Relaxed structures: Li5Al4

In Li5Al4, one Al atom in 32 (next to 3 Al and 11 Li) was replaced by Zn, Ge or Pb. All runs used one cell of 72 atoms, in which the atoms and the lattice relaxed.

Li5Al4 (C2/m), relaxed in r2SCAN:
{"group": "C2/m", "cell": {"a": 7.718, "b": 4.45, "c": 8.391, "beta": 90.2}, "sites": [["Al", "4i", 0.0001, 0, 0.3319], ["Al", "4i", 0.1665, 0.5, 0.2256], ["Li", "2a", 0, 0, 0], ["Li", "4i", 0.1667, 0.5, 0.5542], ["Li", "4i", 0.1669, 0.5, 0.8813]]}

Li5Al4 (C2/m), relaxed in PBE:
{"group": "C2/m", "cell": {"a": 7.73, "b": 4.457, "c": 8.38, "beta": 90.17}, "sites": [["Al", "4i", 0.0001, 0, 0.3321], ["Al", "4i", 0.1665, 0.5, 0.2233], ["Li", "2a", 0, 0, 0], ["Li", "4i", 0.1667, 0.5, 0.5538], ["Li", "4i", 0.1668, 0.5, 0.8817]]}

Li5Al4 (C2/m), relaxed in r2SCAN+rVV10:
{"group": "C2/m", "cell": {"a": 7.708, "b": 4.444, "c": 8.375, "beta": 90.2}, "sites": [["Al", "4i", 0.0002, 0, 0.3319], ["Al", "4i", 0.1665, 0.5, 0.2253], ["Li", "2a", 0, 0, 0], ["Li", "4i", 0.1666, 0.5, 0.5541], ["Li", "4i", 0.1669, 0.5, 0.8813]]}

Zn substituting for Al (next to 3 Al and 11 Li) in Li5Al4 (C2/m), 1 in 32, relaxed in r2SCAN:
72
Lattice="0 -7.6805 -8.3571 0 7.7339 -8.4063 8.8844 -7.7072 0.0246" pbc="T T T"
Li 2.235 -1.233 -15.764
Al 6.663 -6.377 -14.854
Al 4.447 -2.526 -14.859
Al 2.221 -3.804 -13.971
Al 6.669 -3.81 -13.957
Al 0 0.053 -13.973
Li 6.651 -8.952 -12.995
Li 4.441 -5.097 -13.006
Li 2.233 -1.245 -13.019
Li 0 2.608 -12.983
Li 6.656 -6.391 -12.105
Li 0 -2.506 -12.103
Li 4.466 -2.546 -12.098
Li 2.228 1.317 -12.13
Al 4.444 0.03 -11.164
Al 4.44 -7.677 -11.139
Al 2.224 -3.819 -11.144
Al 6.706 -3.849 -11.119
Al 0 0.081 -11.13
Al 0 -5.105 -10.26
Al 4.454 -5.104 -10.256
Al 6.666 -1.264 -10.269
Al 2.213 -1.239 -10.271
Zn 0 2.605 -10.329
Al 6.671 -8.946 -10.247
Li 2.225 -6.397 -9.36
Li 6.738 -6.345 -9.387
Li 0 -2.541 -9.373
Li 4.432 -2.531 -9.37
Li 2.146 1.362 -9.412
Li 0 5.086 -9.422
Li 4.453 -10.238 -9.345
Li 4.47 -7.661 -8.37
Li 2.219 -3.833 -8.364
Li 6.64 -3.814 -8.361
Li 0 0.007 -8.372
Li 4.414 0.047 -8.394
Li 2.244 3.893 -8.386
Li 0 7.702 -8.409
Li 6.665 -11.54 -8.339
Li 6.662 -8.972 -7.357
Li 0 -5.127 -7.357
Li 4.44 -5.116 -7.368
Li 2.223 -1.265 -7.381
Li 6.649 -1.259 -7.383
Li 0 2.594 -7.437
Li 4.444 2.591 -7.392
Al 2.221 -6.404 -6.472
Al 6.669 -6.399 -6.482
Al 0 -2.551 -6.484
Al 4.437 -2.553 -6.478
Al 2.215 1.308 -6.507
Al 0 5.159 -6.511
Al 4.446 -7.684 -5.585
Al 2.215 -3.837 -5.575
Al 6.663 -3.831 -5.589
Al 0 0.026 -5.602
Al 4.439 0.023 -5.609
Li 0 2.597 -4.659
Li 6.662 -8.975 -4.614
Li 4.443 -5.123 -4.624
Li 2.222 -1.267 -4.638
Li 6.667 -6.409 -3.72
Li 0 -2.554 -3.736
Li 4.419 -2.573 -3.716
Li 2.218 1.298 -3.745
Al 6.66 -3.846 -2.762
Al 0 0.001 -2.774
Al 2.178 -3.876 -2.737
Al 4.43 -5.13 -1.874
Al 2.219 -1.291 -1.888
Li 6.66 -6.424 -0.978

Zn substituting for Al (next to 3 Al and 11 Li) in Li5Al4 (C2/m), 1 in 32, relaxed in PBE:
72
Lattice="0 -7.6954 -8.35 0 7.7493 -8.3995 8.9 -7.7224 0.0248" pbc="T T T"
Li 2.239 -1.234 -15.755
Al 6.675 -6.389 -14.863
Al 4.455 -2.531 -14.869
Al 2.225 -3.811 -13.956
Al 0 0.053 -13.958
Al 6.681 -3.818 -13.942
Li 6.663 -8.97 -12.981
Li 4.448 -5.106 -12.992
Li 2.237 -1.248 -13.005
Li 0 2.613 -12.969
Li 6.668 -6.402 -12.099
Li 0 -2.511 -12.099
Li 4.472 -2.549 -12.092
Li 2.232 1.32 -12.124
Al 4.452 0.031 -11.156
Al 4.448 -7.691 -11.132
Al 6.714 -3.854 -11.114
Al 2.228 -3.826 -11.136
Al 0 0.078 -11.126
Zn 0 2.61 -10.293
Al 6.683 -8.963 -10.217
Al 0 -5.115 -10.229
Al 4.461 -5.113 -10.227
Al 6.677 -1.266 -10.24
Al 2.217 -1.241 -10.242
Li 6.745 -6.36 -9.375
Li 0 -2.547 -9.362
Li 4.439 -2.536 -9.358
Li 2.155 1.362 -9.399
Li 0 5.101 -9.41
Li 4.461 -10.259 -9.333
Li 2.229 -6.41 -9.348
Li 4.477 -7.677 -8.362
Li 2.223 -3.84 -8.357
Li 6.654 -3.822 -8.354
Li 0 0.008 -8.365
Li 4.423 0.045 -8.387
Li 2.246 3.901 -8.379
Li 0 7.718 -8.402
Li 6.677 -11.563 -8.332
Li 6.673 -8.99 -7.354
Li 0 -5.136 -7.354
Li 4.448 -5.125 -7.365
Li 2.227 -1.267 -7.379
Li 6.661 -1.261 -7.38
Li 0 2.6 -7.428
Li 4.452 2.597 -7.39
Al 2.225 -6.416 -6.488
Al 6.681 -6.411 -6.499
Al 0 -2.556 -6.5
Al 4.445 -2.558 -6.494
Al 2.219 1.311 -6.524
Al 0 5.17 -6.529
Al 4.454 -7.699 -5.577
Al 2.219 -3.844 -5.567
Al 6.675 -3.838 -5.581
Al 0 0.026 -5.594
Al 4.446 0.023 -5.602
Li 6.674 -8.992 -4.606
Li 4.452 -5.133 -4.617
Li 2.226 -1.27 -4.631
Li 0 2.601 -4.649
Li 6.678 -6.422 -3.721
Li 0 -2.558 -3.737
Li 4.428 -2.576 -3.718
Li 2.222 1.301 -3.746
Al 6.672 -3.853 -2.762
Al 0 0.002 -2.774
Al 2.186 -3.881 -2.74
Al 4.439 -5.14 -1.852
Al 2.223 -1.293 -1.865
Li 6.671 -6.437 -0.973

Zn substituting for Al (next to 3 Al and 11 Li) in Li5Al4 (C2/m), 1 in 32, relaxed in r2SCAN+rVV10:
72
Lattice="0 -7.6725 -8.3416 0 7.7228 -8.3879 8.8742 -7.6976 0.0231" pbc="T T T"
Li 2.233 -1.234 -15.734
Al 6.656 -6.372 -14.827
Al 4.442 -2.526 -14.831
Al 2.219 -3.802 -13.942
Al 6.662 -3.809 -13.928
Al 0 0.05 -13.944
Li 6.643 -8.943 -12.971
Li 4.436 -5.093 -12.981
Li 2.231 -1.246 -12.994
Li 0 2.602 -12.959
Li 6.649 -6.385 -12.08
Li 0 -2.504 -12.077
Li 4.462 -2.546 -12.072
Li 2.225 1.312 -12.103
Al 4.435 -7.67 -11.119
Al 2.222 -3.815 -11.123
Al 6.699 -3.847 -11.098
Al 4.439 0.028 -11.142
Al 0 0.081 -11.108
Zn 0 2.599 -10.313
Al 6.663 -8.936 -10.225
Al 0 -5.1 -10.238
Al 4.449 -5.099 -10.233
Al 6.659 -1.265 -10.246
Al 2.211 -1.238 -10.248
Li 6.733 -6.337 -9.368
Li 0 -2.54 -9.353
Li 2.141 1.361 -9.391
Li 0 5.075 -9.4
Li 4.448 -10.226 -9.326
Li 2.222 -6.391 -9.341
Li 4.426 -2.529 -9.349
Li 4.466 -7.652 -8.354
Li 0 0.004 -8.354
Li 4.408 0.046 -8.378
Li 2.243 3.888 -8.367
Li 0 7.689 -8.391
Li 6.657 -11.527 -8.324
Li 2.217 -3.829 -8.347
Li 6.631 -3.81 -8.344
Li 4.435 -5.112 -7.355
Li 2.22 -1.265 -7.368
Li 6.641 -1.259 -7.369
Li 0 2.59 -7.427
Li 4.439 2.586 -7.378
Li 6.654 -8.962 -7.344
Li 0 -5.123 -7.345
Al 2.219 -6.397 -6.463
Al 6.662 -6.392 -6.473
Al 4.432 -2.551 -6.467
Al 0 -2.549 -6.474
Al 2.212 1.306 -6.496
Al 0 5.151 -6.499
Al 4.441 -7.676 -5.574
Al 2.213 -3.834 -5.563
Al 6.655 -3.827 -5.577
Al 0 0.024 -5.589
Al 4.433 0.022 -5.597
Li 0 2.593 -4.652
Li 6.655 -8.964 -4.607
Li 4.438 -5.118 -4.617
Li 2.219 -1.266 -4.63
Li 6.659 -6.402 -3.712
Li 0 -2.552 -3.728
Li 4.412 -2.571 -3.707
Li 2.215 1.295 -3.736
Al 6.652 -3.841 -2.758
Al 0 0.001 -2.77
Al 2.175 -3.872 -2.733
Al 4.425 -5.125 -1.868
Al 2.215 -1.29 -1.881
Li 6.652 -6.416 -0.976

Ge substituting for Al (next to 3 Al and 11 Li) in Li5Al4 (C2/m), 1 in 32, relaxed in r2SCAN:
72
Lattice="0 -7.7057 -8.3855 0 7.7069 -8.3864 8.8884 -7.7063 0.0005" pbc="T T T"
Li 2.227 -1.278 -15.772
Al 6.663 -6.423 -14.882
Al 4.445 -2.567 -14.876
Al 6.67 -3.859 -13.984
Al 2.222 -3.849 -13.986
Al 0 0.004 -13.996
Li 6.668 -8.992 -13.032
Li 4.439 -5.134 -13.027
Li 2.221 -1.285 -13.033
Li 0 2.561 -12.994
Li 6.632 -6.44 -12.146
Li 0 -2.586 -12.142
Li 4.438 -2.558 -12.133
Li 2.256 1.266 -12.146
Al 4.431 -7.714 -11.164
Al 6.675 -3.865 -11.175
Al 2.223 -3.835 -11.163
Al 0 0.016 -11.186
Al 4.458 -0.008 -11.164
Al 6.674 -8.964 -10.272
Al 0 -5.141 -10.284
Al 4.451 -5.14 -10.263
Al 2.214 -1.258 -10.272
Al 6.683 -1.301 -10.27
Ge 0 2.567 -10.305
Li 4.463 -10.26 -9.376
Li 2.22 -6.433 -9.378
Li 6.713 -6.388 -9.385
Li 0 -2.585 -9.384
Li 4.426 -2.554 -9.377
Li 2.175 1.318 -9.386
Li 0 5.076 -9.382
Li 6.67 -11.565 -8.374
Li 4.465 -7.692 -8.382
Li 2.218 -3.859 -8.374
Li 6.606 -3.817 -8.362
Li 0 -0.059 -8.376
Li 4.424 0.014 -8.383
Li 2.282 3.889 -8.363
Li 0 7.679 -8.391
Li 0 2.573 -7.489
Li 6.666 -8.988 -7.381
Li 0 -5.15 -7.388
Li 4.443 -5.137 -7.379
Li 2.223 -1.282 -7.382
Li 6.661 -1.279 -7.386
Li 4.446 2.569 -7.379
Al 2.226 -6.424 -6.496
Al 6.672 -6.415 -6.491
Al 0 -2.575 -6.496
Al 4.444 -2.568 -6.49
Al 2.216 1.291 -6.492
Al 0 5.132 -6.496
Al 4.445 -7.707 -5.598
Al 2.219 -3.859 -5.598
Al 6.666 -3.85 -5.6
Al 0 -0.002 -5.606
Al 4.443 0 -5.599
Li 0 2.565 -4.674
Li 6.668 -8.99 -4.643
Li 4.449 -5.135 -4.641
Li 2.221 -1.283 -4.643
Li 0 -2.542 -3.754
Li 6.676 -6.412 -3.745
Li 4.45 -2.558 -3.748
Li 2.212 1.295 -3.745
Al 2.214 -3.865 -2.789
Al 6.665 -3.836 -2.777
Al 0 0 -2.781
Al 4.438 -5.141 -1.877
Al 2.206 -1.302 -1.884
Li 6.669 -6.433 -0.992

Ge substituting for Al (next to 3 Al and 11 Li) in Li5Al4 (C2/m), 1 in 32, relaxed in PBE:
72
Lattice="0 -7.7225 -8.3749 0 7.7246 -8.3768 8.9051 -7.7235 0.001" pbc="T T T"
Li 2.231 -1.28 -15.756
Al 6.676 -6.436 -14.886
Al 4.452 -2.572 -14.877
Al 2.226 -3.857 -13.964
Al 6.683 -3.866 -13.966
Al 0 0.006 -13.979
Li 6.682 -9.01 -13.012
Li 4.448 -5.143 -13.006
Li 2.223 -1.287 -13.013
Li 0 2.568 -12.978
Li 6.647 -6.453 -12.134
Li 0 -2.596 -12.131
Li 4.443 -2.561 -12.122
Li 2.259 1.271 -12.135
Al 4.439 -7.729 -11.153
Al 6.681 -3.869 -11.166
Al 2.227 -3.844 -11.152
Al 0 0.01 -11.177
Al 4.466 -0.005 -11.154
Al 0 -5.152 -10.251
Ge 0 2.573 -10.273
Al 6.687 -8.985 -10.238
Al 4.458 -5.151 -10.229
Al 2.218 -1.261 -10.239
Al 6.693 -1.303 -10.236
Li 4.472 -10.283 -9.361
Li 2.224 -6.446 -9.364
Li 6.721 -6.405 -9.368
Li 0 -2.591 -9.37
Li 4.433 -2.559 -9.362
Li 2.184 1.318 -9.369
Li 0 5.095 -9.367
Li 6.683 -11.591 -8.363
Li 4.471 -7.71 -8.372
Li 2.222 -3.867 -8.364
Li 6.618 -3.825 -8.353
Li 0 -0.061 -8.365
Li 4.434 0.013 -8.373
Li 2.287 3.898 -8.354
Li 0 7.701 -8.381
Li 0 2.579 -7.479
Li 6.677 -9.008 -7.376
Li 0 -5.16 -7.383
Li 4.451 -5.149 -7.373
Li 2.228 -1.285 -7.377
Li 6.674 -1.281 -7.381
Li 4.454 2.575 -7.374
Al 2.23 -6.438 -6.51
Al 6.685 -6.429 -6.503
Al 0 -2.579 -6.51
Al 4.453 -2.573 -6.501
Al 2.22 1.295 -6.503
Al 0 5.143 -6.508
Al 4.453 -7.723 -5.589
Al 2.223 -3.867 -5.59
Al 6.679 -3.859 -5.588
Al 0 -0.003 -5.594
Al 4.452 0.001 -5.589
Li 0 2.569 -4.664
Li 6.679 -9.011 -4.631
Li 4.457 -5.144 -4.63
Li 2.226 -1.287 -4.632
Li 0 -2.548 -3.754
Li 6.688 -6.426 -3.745
Li 4.462 -2.562 -3.746
Li 2.217 1.298 -3.746
Al 2.224 -3.87 -2.79
Al 6.678 -3.845 -2.776
Al 0 0 -2.781
Al 4.448 -5.152 -1.853
Al 2.212 -1.304 -1.86
Li 6.681 -6.447 -0.988

Ge substituting for Al (next to 3 Al and 11 Li) in Li5Al4 (C2/m), 1 in 32, relaxed in r2SCAN+rVV10:
72
Lattice="0 -7.6947 -8.3677 0 7.6993 -8.3719 8.8767 -7.697 0.0021" pbc="T T T"
Li 2.225 -1.273 -15.742
Al 6.654 -6.413 -14.854
Al 4.439 -2.561 -14.849
Al 6.661 -3.851 -13.955
Al 2.219 -3.841 -13.957
Al 0 0.007 -13.968
Li 6.658 -8.978 -13.007
Li 4.432 -5.126 -13.002
Li 2.219 -1.281 -13.009
Li 0 2.56 -12.971
Li 6.623 -6.431 -12.119
Li 0 -2.577 -12.116
Li 4.435 -2.553 -12.108
Li 2.254 1.266 -12.121
Al 6.666 -3.859 -11.152
Al 0 0.019 -11.165
Al 4.424 -7.703 -11.141
Al 2.221 -3.828 -11.142
Al 4.453 -0.006 -11.143
Al 0 -5.132 -10.261
Ge 0 2.566 -10.285
Al 6.665 -8.951 -10.248
Al 4.444 -5.132 -10.24
Al 2.211 -1.254 -10.25
Al 6.674 -1.298 -10.248
Li 4.457 -10.245 -9.355
Li 2.216 -6.424 -9.356
Li 6.706 -6.377 -9.365
Li 0 -2.579 -9.364
Li 4.42 -2.548 -9.357
Li 2.171 1.32 -9.368
Li 0 5.069 -9.365
Li 6.661 -11.549 -8.356
Li 4.461 -7.68 -8.365
Li 2.215 -3.852 -8.358
Li 0 -0.056 -8.361
Li 4.416 0.017 -8.367
Li 0 7.668 -8.377
Li 6.598 -3.811 -8.345
Li 2.279 3.886 -8.347
Li 0 2.571 -7.475
Li 6.658 -8.976 -7.366
Li 0 -5.144 -7.374
Li 4.437 -5.129 -7.365
Li 2.219 -1.279 -7.368
Li 6.651 -1.275 -7.372
Li 4.44 2.568 -7.367
Al 2.223 -6.415 -6.484
Al 6.663 -6.406 -6.48
Al 0 -2.57 -6.485
Al 4.437 -2.564 -6.479
Al 2.214 1.291 -6.482
Al 0 5.127 -6.488
Al 4.44 -7.696 -5.585
Al 2.216 -3.853 -5.585
Al 6.657 -3.844 -5.587
Al 0 -0.001 -5.594
Al 4.437 0.001 -5.587
Li 0 2.564 -4.667
Li 6.66 -8.977 -4.634
Li 4.444 -5.128 -4.633
Li 2.217 -1.28 -4.636
Li 6.668 -6.403 -3.734
Li 4.442 -2.556 -3.738
Li 0 -2.538 -3.745
Li 2.209 1.294 -3.736
Al 2.21 -3.861 -2.783
Al 6.656 -3.83 -2.772
Al 0 0.001 -2.778
Al 4.432 -5.134 -1.87
Al 2.203 -1.301 -1.878
Li 6.66 -6.426 -0.986

Pb substituting for Al (next to 3 Al and 11 Li) in Li5Al4 (C2/m), 1 in 32, relaxed in r2SCAN:
72
Lattice="0 -7.7428 -8.4145 0 7.7388 -8.4108 8.9305 -7.7408 -0.0019" pbc="T T T"
Li 2.215 -1.287 -15.828
Al 6.698 -6.451 -14.927
Al 4.451 -2.58 -14.94
Al 6.691 -3.868 -14.052
Al 0 0.004 -14.053
Al 2.227 -3.878 -14.034
Li 6.734 -9.031 -13.082
Li 4.464 -5.155 -13.072
Li 2.197 -1.29 -13.08
Li 0 2.585 -13.108
Li 6.687 -6.454 -12.167
Li 0 -2.673 -12.191
Li 4.389 -2.537 -12.2
Li 2.244 1.287 -12.165
Al 6.595 -3.807 -11.266
Al 0 -0.118 -11.268
Al 4.472 -7.739 -11.197
Al 2.23 -3.883 -11.203
Al 4.458 0.002 -11.195
Al 6.698 -9.049 -10.317
Al 0 -5.169 -10.311
Al 4.457 -5.161 -10.311
Al 2.232 -1.308 -10.315
Al 6.692 -1.275 -10.312
Pb 0 2.58 -10.22
Li 4.468 -10.32 -9.426
Li 6.624 -6.503 -9.37
Li 2.232 -6.444 -9.408
Li 0 -2.602 -9.417
Li 4.463 -2.579 -9.424
Li 2.307 1.238 -9.368
Li 0 5.248 -9.375
Li 6.692 -11.61 -8.419
Li 4.431 -7.765 -8.393
Li 0 -7.7 -8.414
Li 2.239 -3.869 -8.417
Li 6.659 -3.847 -8.409
Li 0 -0.059 -8.412
Li 4.5 -0.024 -8.392
Li 2.271 3.893 -8.408
Li 6.691 -9.035 -7.414
Li 0 -5.151 -7.428
Li 4.465 -5.166 -7.412
Li 2.239 -1.294 -7.413
Li 6.716 -1.285 -7.415
Li 0 2.571 -7.35
Li 4.465 2.574 -7.41
Al 6.688 -6.462 -6.497
Al 2.233 -6.449 -6.514
Al 0 -2.582 -6.514
Al 4.479 -2.578 -6.528
Al 2.242 1.279 -6.495
Al 0 5.16 -6.51
Al 4.453 -7.746 -5.609
Al 2.24 -3.866 -5.639
Al 6.704 -3.876 -5.622
Al 0 -0.01 -5.624
Al 4.478 -0.005 -5.607
Li 6.687 -9.034 -4.663
Li 4.467 -5.153 -4.66
Li 2.243 -1.294 -4.661
Li 0 2.541 -4.647
Li 0 -2.558 -3.755
Li 4.541 -2.535 -3.788
Li 6.69 -6.457 -3.749
Li 2.241 1.283 -3.747
Al 2.335 -3.805 -2.853
Al 6.701 -3.881 -2.79
Al 0 0.006 -2.794
Al 4.473 -5.159 -1.898
Al 2.238 -1.273 -1.899
Li 6.699 -6.442 -0.996

Pb substituting for Al (next to 3 Al and 11 Li) in Li5Al4 (C2/m), 1 in 32, relaxed in PBE:
72
Lattice="0 -7.7593 -8.4041 0 7.7579 -8.4028 8.9477 -7.7586 -0.0007" pbc="T T T"
Li 2.218 -1.287 -15.814
Al 6.711 -6.462 -14.931
Al 4.458 -2.583 -14.945
Al 2.23 -3.886 -14.013
Al 6.702 -3.874 -14.037
Al 0 0.007 -14.039
Li 6.751 -9.048 -13.062
Li 4.473 -5.163 -13.051
Li 2.197 -1.29 -13.062
Li 0 2.595 -13.098
Li 6.703 -6.465 -12.155
Li 0 -2.685 -12.183
Li 4.392 -2.538 -12.192
Li 2.245 1.294 -12.155
Al 6.599 -3.807 -11.26
Al 0 -0.128 -11.262
Al 4.483 -7.753 -11.185
Al 2.234 -3.893 -11.193
Al 4.465 0.005 -11.185
Al 6.711 -9.072 -10.283
Al 0 -5.179 -10.279
Al 4.465 -5.171 -10.277
Al 2.237 -1.313 -10.282
Al 6.704 -1.274 -10.279
Pb 0 2.588 -10.194
Li 4.476 -10.342 -9.412
Li 2.236 -6.456 -9.393
Li 6.629 -6.522 -9.352
Li 0 -2.609 -9.404
Li 4.471 -2.584 -9.411
Li 2.319 1.237 -9.352
Li 0 5.272 -9.361
Li 6.704 -11.635 -8.409
Li 4.437 -7.782 -8.382
Li 0 -7.713 -8.404
Li 2.244 -3.877 -8.408
Li 6.669 -3.854 -8.398
Li 0 -0.063 -8.4
Li 4.511 -0.023 -8.381
Li 2.279 3.905 -8.397
Li 6.702 -9.056 -7.409
Li 0 -5.16 -7.426
Li 4.473 -5.178 -7.406
Li 2.246 -1.297 -7.408
Li 6.73 -1.286 -7.411
Li 4.474 2.581 -7.405
Li 0 2.576 -7.333
Al 2.237 -6.462 -6.528
Al 6.701 -6.477 -6.507
Al 0 -2.586 -6.529
Al 4.49 -2.582 -6.542
Al 2.247 1.282 -6.507
Al 0 5.172 -6.525
Al 4.46 -7.763 -5.597
Al 2.245 -3.873 -5.634
Al 6.717 -3.885 -5.609
Al 0 -0.012 -5.612
Al 4.488 -0.004 -5.596
Li 6.698 -9.055 -4.651
Li 2.25 -1.297 -4.65
Li 4.475 -5.162 -4.648
Li 0 2.544 -4.634
Li 0 -2.564 -3.755
Li 4.556 -2.538 -3.789
Li 6.701 -6.473 -3.748
Li 2.247 1.286 -3.747
Al 2.349 -3.806 -2.857
Al 6.713 -3.892 -2.79
Al 0 0.006 -2.795
Al 4.483 -5.17 -1.873
Al 2.244 -1.273 -1.875
Li 6.712 -6.456 -0.989

Pb substituting for Al (next to 3 Al and 11 Li) in Li5Al4 (C2/m), 1 in 32, relaxed in r2SCAN+rVV10:
72
Lattice="0 -7.7308 -8.3956 0 7.7312 -8.3959 8.9179 -7.731 0.0002" pbc="T T T"
Li 2.213 -1.282 -15.796
Al 6.688 -6.439 -14.898
Al 4.446 -2.573 -14.911
Al 2.224 -3.869 -14.004
Al 6.681 -3.86 -14.021
Al 0 0.007 -14.023
Li 6.722 -9.017 -13.055
Li 2.196 -1.286 -13.055
Li 0 2.584 -13.08
Li 4.457 -5.145 -13.047
Li 0 -2.663 -12.163
Li 4.387 -2.532 -12.172
Li 6.675 -6.444 -12.141
Li 2.243 1.287 -12.141
Al 4.465 -7.726 -11.173
Al 2.227 -3.875 -11.18
Al 6.588 -3.802 -11.242
Al 0 -0.113 -11.245
Al 4.453 0.004 -11.173
Al 6.689 -9.034 -10.291
Al 0 -5.159 -10.287
Al 4.451 -5.152 -10.286
Al 2.229 -1.303 -10.291
Al 6.684 -1.272 -10.288
Pb 0 2.579 -10.201
Li 4.462 -10.305 -9.402
Li 2.229 -6.435 -9.387
Li 0 -2.595 -9.395
Li 4.456 -2.574 -9.402
Li 0 5.239 -9.356
Li 6.618 -6.489 -9.35
Li 2.3 1.242 -9.35
Li 6.683 -11.594 -8.398
Li 4.426 -7.752 -8.375
Li 0 -7.691 -8.396
Li 2.235 -3.863 -8.398
Li 6.651 -3.841 -8.391
Li 0 -0.053 -8.396
Li 4.491 -0.021 -8.375
Li 2.266 3.89 -8.392
Li 6.683 -9.022 -7.398
Li 4.459 -5.158 -7.397
Li 0 -5.144 -7.411
Li 2.235 -1.291 -7.398
Li 6.705 -1.282 -7.4
Li 4.459 2.573 -7.397
Li 0 2.57 -7.341
Al 6.679 -6.451 -6.485
Al 2.23 -6.44 -6.502
Al 0 -2.577 -6.503
Al 4.472 -2.573 -6.515
Al 2.239 1.28 -6.485
Al 0 5.154 -6.501
Al 4.447 -7.734 -5.595
Al 2.236 -3.86 -5.626
Al 6.694 -3.869 -5.608
Al 0 -0.008 -5.611
Al 4.471 -0.003 -5.595
Li 6.679 -9.021 -4.653
Li 4.461 -5.146 -4.651
Li 2.239 -1.29 -4.653
Li 0 2.542 -4.641
Li 4.531 -2.533 -3.776
Li 6.681 -6.447 -3.738
Li 0 -2.553 -3.745
Li 2.237 1.284 -3.739
Al 6.691 -3.875 -2.785
Al 2.33 -3.802 -2.846
Al 0 0.006 -2.79
Al 4.467 -5.152 -1.89
Al 2.234 -1.272 -1.893
Li 6.689 -6.435 -0.991
